Relaxed structures: PuCo2

The amount of Ru in PuCo2 was varied, by putting it in place of one Co atom in cells of 24 and 6 atoms. In each cell the atoms and the lattice relaxed.

Ru substituting for Co in PuCo2 (Fd-3m), 6.25% Ru, spin-polarized, relaxed in PBEsol (doubtful):
{"group": "R-3m", "cell": {"a": 9.795, "c": 12.129}, "sites": [["Co", "9d", 0, 0.5, 0.5], ["Co", "18f", 0, 0.2506, 0], ["Co", "18h", 0.084, 0.168, 0.6722], ["Pu", "6c", 0, 0, 0.1232], ["Pu", "18h", 0.0018, 0.5009, 0.8748], ["Ru", "3b", 0, 0, 0.5]]}

Ru substituting for Co in PuCo2 (Fd-3m), 25% Ru, spin-polarized, relaxed in PBEsol (doubtful):
{"group": "R-3m", "cell": {"a": 4.918, "c": 12.531}, "sites": [["Co", "9e", 0, 0.5, 0], ["Pu", "6c", 0, 0, 0.1245], ["Ru", "3b", 0, 0, 0.5]]}
